Relaxed structures: InGaO3

In InGaO3, a fraction x of the In atoms was replaced by Sc. Every composition used one cell of 20 atoms with 4 of these sites, and the atoms and the lattice relaxed.

InGaO3 (P63/mmc), relaxed in HSE06:
{"group": "P6_3/mmc", "cell": {"a": 3.317, "c": 12.045}, "sites": [["Ga", "2d", "1/3", "2/3", 0.75], ["In", "2a", 0, 0, 0], ["O", "2b", 0, 0, 0.25], ["O", "4f", "1/3", "2/3", 0.5871]]}

ScIn3Ga4O12 (C2/m), relaxed in PBEsol:
{"group": "C2/m", "cell": {"a": 24.608, "b": 3.314, "c": 5.755, "beta": 103.4}, "sites": [["Ga", "4i", 0.1236, 0.5, 0.9585], ["Ga", "4i", 0.1241, 0, 0.4587], ["In", "2d", 0, 0.5, 0.5], ["In", "4i", 0.2497, 0, 0.2494], ["O", "4i", 0.0421, 0.5, 0.8841], ["O", "4i", 0.0424, 0, 0.3699], ["O", "4i", 0.1232, 0.5, 0.6251], ["O", "4i", 0.1238, 0, 0.1254], ["O", "4i", 0.2058, 0.5, 0.0387], ["O", "4i", 0.2059, 0, 0.5402], ["Sc", "2a", 0, 0, 0]]}

ScIn3Ga4O12 (C2/m), relaxed in r2SCAN:
{"group": "C2/m", "cell": {"a": 24.619, "b": 3.31, "c": 5.745, "beta": 103.39}, "sites": [["Ga", "4i", 0.1238, 0.5, 0.9585], ["Ga", "4i", 0.1242, 0, 0.4585], ["In", "2d", 0, 0.5, 0.5], ["In", "4i", 0.2497, 0, 0.2495], ["O", "4i", 0.0424, 0.5, 0.8831], ["O", "4i", 0.0427, 0, 0.371], ["O", "4i", 0.1235, 0.5, 0.625], ["O", "4i", 0.1241, 0, 0.1252], ["O", "4i", 0.2058, 0.5, 0.0388], ["O", "4i", 0.2059, 0, 0.54], ["Sc", "2a", 0, 0, 0]]}

ScInGa2O6 (Imm2), relaxed in PBEsol:
{"group": "Imm2", "cell": {"a": 3.3, "b": 23.788, "c": 5.745}, "sites": [["Ga", "2a", 0, 0, 0.3361], ["Ga", "2b", 0, 0.5, 0.3368], ["Ga", "4d", 0, 0.2495, 0.6635], ["In", "4d", 0, 0.1261, 0], ["O", "2a", 0, 0, 0.0036], ["O", "2b", 0, 0.5, 0.0038], ["O", "4d", 0, 0.0821, 0.341], ["O", "4d", 0, 0.1675, 0.6547], ["O", "4d", 0, 0.2481, 0.9963], ["O", "4d", 0, 0.332, 0.6753], ["O", "4d", 0, 0.4177, 0.3297], ["Sc", "4d", 0, 0.3762, 0.9994]]}

Sc3InGa4O12 (C2/m), relaxed in PBEsol:
{"group": "C2/m", "cell": {"a": 24.183, "b": 3.295, "c": 5.728, "beta": 103.51}, "sites": [["Ga", "4i", 0.1264, 0.5, 0.9601], ["Ga", "4i", 0.1273, 0, 0.466], ["In", "2d", 0, 0.5, 0.5], ["O", "4i", 0.0429, 0, 0.3666], ["O", "4i", 0.0443, 0.5, 0.8927], ["O", "4i", 0.1225, 0.5, 0.624], ["O", "4i", 0.1325, 0, 0.1375], ["O", "4i", 0.2084, 0.5, 0.029], ["O", "4i", 0.2099, 0, 0.5552], ["Sc", "2a", 0, 0, 0], ["Sc", "4i", 0.2437, 0, 0.2432]]}

Sc3InGa4O12 (C2/m), relaxed in r2SCAN:
{"group": "C2/m", "cell": {"a": 24.307, "b": 3.293, "c": 5.716, "beta": 103.47}, "sites": [["Ga", "4i", 0.126, 0.5, 0.9599], ["Ga", "4i", 0.1267, 0, 0.4628], ["In", "2d", 0, 0.5, 0.5], ["O", "4i", 0.0433, 0, 0.3697], ["O", "4i", 0.0438, 0.5, 0.8874], ["O", "4i", 0.1243, 0.5, 0.6255], ["O", "4i", 0.1292, 0, 0.1318], ["O", "4i", 0.2081, 0.5, 0.0352], ["O", "4i", 0.2089, 0, 0.5488], ["Sc", "2a", 0, 0, 0], ["Sc", "4i", 0.2467, 0, 0.2463]]}

ScGaO3 (P63/mmc), relaxed in HSE06:
{"group": "P6_3/mmc", "cell": {"a": 3.284, "c": 11.759}, "sites": [["Ga", "2d", "1/3", "2/3", 0.75], ["O", "2b", 0, 0, 0.25], ["O", "4f", "1/3", "2/3", 0.5838], ["Sc", "2a", 0, 0, 0]]}
